LiPd4HgAl2 (R-3m)

LiPd4HgAl2 was built from LiPd4AgAl2 (R-3m; itself made from Pd2AgCd by substitution) by replacing Ag by Hg.

Structure relaxed by PBEsol in the program Quantum ESPRESSO. Relaxed separately: the machine-learned potential PET-OMat-S.

Computing times, on virtual CPUs of a shared server
Method | k-points | One run
PBEsol (Quantum ESPRESSO) | 9×9×9 | 2 min on 8 CPUs
r2SCAN+rVV10 (VASP) | 9×9×9 | not given
PET-OMat-S | n/a | under 1 s on 1 CPU
One run is the wall time to compute the 8-atom cell from scratch, at fixed geometry with those k-points, plus any analysis of its bands, orbitals and charges, which differs between methods.

The density of states is a broadened average over interpolated bands, and can be 20% or more from the value at the Fermi level itself.

The crystal is trigonal, R-3m (No. 166, hexagonal axes), with a = 4.255 Å, c = 22.358 Å. Its sites are Li 3b (0, 0, 1/2); Al 6c (0, 0, 0.2434); Pd 6c (0, 0, 0.3888), 6c (0, 0, 0.1282); Hg 3a (0, 0, 0).

At 0 K, PET-OMat-S finds no imaginary vibration in a supercell of 32 atoms.

Property | PBEsol | PET-OMat-S
Formation energy (eV/atom) | −0.654 | −0.634
Volume per atom (Å³) | 14.60 | 15.38
Bulk modulus (GPa) | n/a | 108
Density of states at E_F (states/eV per atom) | 0.36 | n/a

It has no band gap in PBEsol.